Crystal record: RbLiMnO2 (C2/m)

The starting structure is that of KLiZnO2 (C2/m), with Zn replaced by Mn, and K replaced by Rb.

Method
VASP relaxed the atoms and the lattice in PBE+U, with PBE PAW potentials (Li_sv, O, Mn_pv, Rb_sv), a 520 eV cutoff, Gaussian smearing of 0.05 eV, U = 3.9 eV on Mn d and 4×4×3 k-points along the computed cell's own vectors. r2SCAN was run once at that geometry, with no U, from the same starting spins. The spins are collinear and spin–orbit coupling is left out, so no moment has an orbital part. An atom's moment is the part within a sphere round it, so the atoms' moments needn't add up to the cell's. In a test, such moments on V to Ni lay typically 0.2 to 0.4 μB from measured ordered moments. In a test, a search of spin orders like the one below ended with antiparallel spins for three in four known antiferromagnets, and with parallel ones for seven in eight ferromagnets.

Computing times, on virtual CPUs of a shared Intel Xeon server
Method | k-points | Work | Runs | Total CPU time
PBE+U (VASP) | 4×4×3 | 1 cell of 20 atoms, relaxed | 9 | 3.8 h
r2SCAN (VASP) | 4×4×3 | 1 cell of 20 atoms, fixed geometry | 1 | 46 min
A total includes any relaxation, mostly from another method's geometry, and further runs for band edges, spin states, other properties or references, whose cells and meshes can differ.

The PBE+U formation energy is against the pure elements, each relaxed by the same method but with no U on Mn. It includes the fitted corrections of Wang et al. (2021) that the Materials Project uses: −0.687 eV for each O and −1.668 eV for each Mn. In a test on known compounds, such values lay typically 0.05 eV per atom from measured enthalpies, and over 0.18 in one case of ten. It doesn't show whether the crystal is stable against other compounds.

Results
Net spin moment of the 20-atom cell: PBE+U gives 0.00 μB, r2SCAN gives 0.00 μB
Formation energy: PBE+U gives −1.840 eV/atom
Volume: PBE+U gives 15.10 Å³ per atom

In PBE+U the state given has antiparallel spins that cancel, and a gap at the computed k-points. Its spins started with sizes of 5 μB on Mn. The cell was doubled to hold this order. The crystal was first relaxed from a start with parallel spins, and two other patterns of signs were then tried at that geometry. The lower lay 93 meV per atom of Mn below the first state, so it was relaxed in its turn and is the one given. The first had parallel spins, with a net moment of 20.00 μB for this cell. An order that wasn't tried may lie lower. The relaxation kept the symmetry of the atoms and their starting spins. Any distortions of under 0.02 Å were then averaged out.

Structure
The crystal is monoclinic (C2/m). Its 20-atom cell in extended XYZ format, in Å:
20
Lattice="5.6337 -1.75 0.0708 0 7 0 1.4365 -1.75 7.674" pbc="T T T"
Li 3.577 3.5 0.411
Li 3.493 3.5 7.333
Li 3.577 0 0.411
Li 3.493 0 7.333
O 2.359 3.5 5.45
O 4.711 3.5 2.295
O 5.493 3.5 7.322
O 1.578 3.5 0.422
O 2.359 0 5.45
O 4.711 0 2.295
O 5.493 0 7.322
O 1.578 0 0.422
Mn 5.329 1.75 1.403
Mn 1.741 5.25 6.342
Mn 5.329 -1.75 1.403
Mn 1.741 1.75 6.342
Rb 2.244 5.25 2.834
Rb 4.826 1.75 4.91
Rb 2.244 1.75 2.834
Rb 4.826 -1.75 4.91

Spin moments in μB, in the same order of atoms:
PBE+U: 0.00 0.00 0.00 0.00 0.00 0.00 −0.01 −0.01 0.00 0.00 0.01 0.01 4.46 4.46 −4.46 −4.46 0.00 0.00 0.00 0.00
r2SCAN: 0.00 0.00 0.00 0.00 0.00 0.00 −0.01 −0.01 0.00 0.00 0.01 0.01 4.30 4.30 −4.30 −4.30 0.00 0.00 0.00 0.00